Relaxed structures: LiOH

In LiOH, every Li atom was replaced by Na, K or Ag. Each began in the structure of LiOH, and the atoms and the lattice relaxed within its symmetry.

LiOH (P4/nmm), relaxed in PBE+D3(BJ) (our DFT code):
{"group": "P4/nmm", "origin": 2, "cell": {"a": 3.512, "c": 4.094}, "sites": [["H", "2c", 0.25, 0.25, 0.4414], ["Li", "2a", 0.25, 0.75, 0], ["O", "2c", 0.25, 0.25, 0.2052]]}

LiOH (P4/nmm), relaxed in PBE+D4 (VASP):
{"group": "P4/nmm", "origin": 2, "cell": {"a": 3.531, "c": 4.242}, "sites": [["H", "2c", 0.25, 0.25, 0.428], ["Li", "2a", 0.25, 0.75, 0], ["O", "2c", 0.25, 0.25, 0.1993]]}

LiOH (P4/nmm), relaxed in r2SCAN+D4 (VASP):
{"group": "P4/nmm", "origin": 2, "cell": {"a": 3.472, "c": 4.179}, "sites": [["H", "2c", 0.25, 0.25, 0.4353], ["Li", "2a", 0.25, 0.75, 0], ["O", "2c", 0.25, 0.25, 0.2048]]}

LiOH (P4/nmm), relaxed in LDA (SIESTA):
{"group": "P4/nmm", "origin": 2, "cell": {"a": 3.479, "c": 3.966}, "sites": [["H", "2c", 0.25, 0.25, 0.4573], ["Li", "2a", 0.25, 0.75, 0], ["O", "2c", 0.25, 0.25, 0.209]]}

NaOH (P4/nmm), unstable to distortion according to a learned potential, relaxed in PBE+D3(BJ) (our DFT code):
{"group": "P4/nmm", "origin": 2, "cell": {"a": 4.44, "c": 3.155}, "sites": [["H", "2c", 0.25, 0.25, 0.5461], ["Na", "2a", 0.25, 0.75, 0], ["O", "2c", 0.25, 0.25, 0.2384]]}

NaOH (P4/nmm), unstable to distortion according to a learned potential, relaxed in PBE+D4 (VASP):
{"group": "P4/nmm", "origin": 2, "cell": {"a": 4.462, "c": 3.335}, "sites": [["H", "2c", 0.25, 0.25, 0.5167], ["Na", "2a", 0.25, 0.75, 0], ["O", "2c", 0.25, 0.25, 0.2248]]}

NaOH (P4/nmm), unstable to distortion according to a learned potential, relaxed in LDA (SIESTA) (doubtful: it relaxed to a cell whose proportions differ from the given one's by over 8%):
{"group": "P4/nmm", "origin": 2, "cell": {"a": 4.378, "c": 2.809}, "sites": [["H", "2c", 0.25, 0.25, 0.617], ["Na", "2a", 0.25, 0.75, 0], ["O", "2c", 0.25, 0.25, 0.2631]]}
